Relaxed structures: Ga4AlAs5

In Ga4AlAs5, one Ga atom in 12 (site 3 of 4) was replaced by Si, Fe or Ge. All runs used one cell of 30 atoms, in which the atoms and the lattice relaxed.

Ga4AlAs5 (R3m), relaxed in PBEsol (GPAW):
{"group": "R3m", "cell": {"a": 4.023, "c": 49.258}, "sites": [["Al", "3a", 0, 0, 0.1999], ["As", "3a", 0, 0, 0.05], ["As", "3a", 0, 0, 0.2499], ["As", "3a", 0, 0, 0.45], ["As", "3a", 0, 0, 0.65], ["As", "3a", 0, 0, 0.8502], ["Ga", "3a", 0, 0, 0.4], ["Ga", "3a", 0, 0, 0.6], ["Ga", "3a", 0, 0, 0.8001], ["Ga", "3a", 0, 0, 0]]}

Si substituting for Ga (site 3 of 4) in Ga4AlAs5 (R3m), 1 in 12, relaxed in PBEsol (GPAW):
30
Lattice="0.0027 -6.9876 0.0011 -6.0528 -3.4915 -0.0011 2.014 -1.1628 -16.3312" pbc="T T T"
Ga -2.018 -8.156 -16.323
Ga 2.013 -8.148 -16.312
Ga 0.004 -4.654 -16.323
As -4.037 -9.31 -15.516
As -2.017 -5.822 -15.533
As -0.006 -2.329 -15.516
Ga -4.036 -9.305 -13.052
Ga -2.012 -5.824 -13.065
Ga -0.01 -2.331 -13.052
As -4.036 -6.969 -12.236
As 0.007 -6.99 -12.234
As -2.033 -3.499 -12.236
Al -4.036 -6.988 -9.782
Al -0.007 -6.982 -9.781
Al -2.016 -3.489 -9.782
As -2.019 -8.15 -9.01
As -0.002 -4.655 -9.01
As -4.04 -4.654 -8.926
Ga -2.015 -8.152 -6.562
Ga 0.002 -4.658 -6.562
Si -4.034 -4.657 -6.528
As -4.035 -9.374 -5.743
As -2.068 -5.792 -5.743
As 0.05 -2.298 -5.743
Ga -2.037 -5.81 -3.251
Ga -4.034 -9.343 -3.25
Ga 0.024 -2.315 -3.25
As -4.034 -7.003 -2.467
As -0.013 -6.979 -2.459
As -2.002 -3.484 -2.467

Fe substituting for Ga (site 3 of 4) in Ga4AlAs5 (R3m), 1 in 12, spin-polarized, relaxed in PBEsol (GPAW):
30
Lattice="0.0004 -6.9481 -0.0006 -6.0174 -3.4737 0.0006 2.0083 -1.1595 -16.3992" pbc="T T T"
As -4.009 -9.265 -15.578
As -2.004 -5.791 -15.582
As 0.002 -2.318 -15.578
Ga -4.009 -9.267 -13.115
Ga -2.004 -5.791 -13.118
Ga 0.004 -2.317 -13.115
As -4.008 -6.949 -12.287
As 0.002 -6.949 -12.287
As -2.003 -3.476 -12.287
Al 0.012 -6.955 -9.821
Al -4.008 -6.939 -9.821
Al -2.012 -3.481 -9.821
As -2.003 -8.108 -9.017
As -4.009 -4.634 -8.969
As 0.003 -4.633 -9.017
Fe -4.015 -4.63 -6.588
Ga -2.001 -8.105 -6.545
Ga 0.002 -4.637 -6.545
As -4.007 -9.356 -5.761
As -2.09 -5.741 -5.765
As 0.082 -2.273 -5.761
Ga -4.012 -9.263 -3.298
Ga -2.008 -5.789 -3.3
Ga -0.001 -2.316 -3.298
As -4.012 -6.946 -2.467
As -0.001 -6.948 -2.47
As -2.008 -3.474 -2.467
Ga -4.011 -6.949 -0.004
Ga -0.002 -6.947 -0.006
Ga -2.004 -3.473 -0.004

Ge substituting for Ga (site 3 of 4) in Ga4AlAs5 (R3m), 1 in 12, relaxed in PBEsol (GPAW) (doubtful):
30
Lattice="-0.0018 -6.9959 0.0006 -6.0577 -3.4995 -0.0006 2.0164 -1.1642 -16.4411" pbc="T T T"
Ga -2.022 -8.16 -16.426
Ga -4.038 -4.666 -16.431
Ga -0.004 -4.664 -16.426
As -4.041 -9.329 -15.621
As -2.021 -5.83 -15.617
As 0 -2.331 -15.621
Ga -4.044 -9.326 -13.157
Ga -2.023 -5.829 -13.152
Ga -0.005 -2.33 -13.157
As -4.044 -6.993 -12.335
As -0.002 -6.996 -12.335
As -2.025 -3.497 -12.335
Al -4.044 -7.004 -9.878
Al -0.014 -6.989 -9.879
Al -2.016 -3.491 -9.878
As -2.024 -8.16 -9.067
As -4.044 -4.662 -9.085
As -0.005 -4.663 -9.067
Ga -2.018 -8.163 -6.602
Ge -4.039 -4.665 -6.571
Ga 0.001 -4.666 -6.602
As -4.036 -9.296 -5.738
As -1.991 -5.847 -5.737
As -0.027 -2.353 -5.738
Ga -4.041 -9.331 -3.258
Ga -2.024 -5.828 -3.257
Ga 0.001 -2.33 -3.258
As -4.04 -6.997 -2.459
As -0.004 -6.995 -2.463
As -2.02 -3.498 -2.459
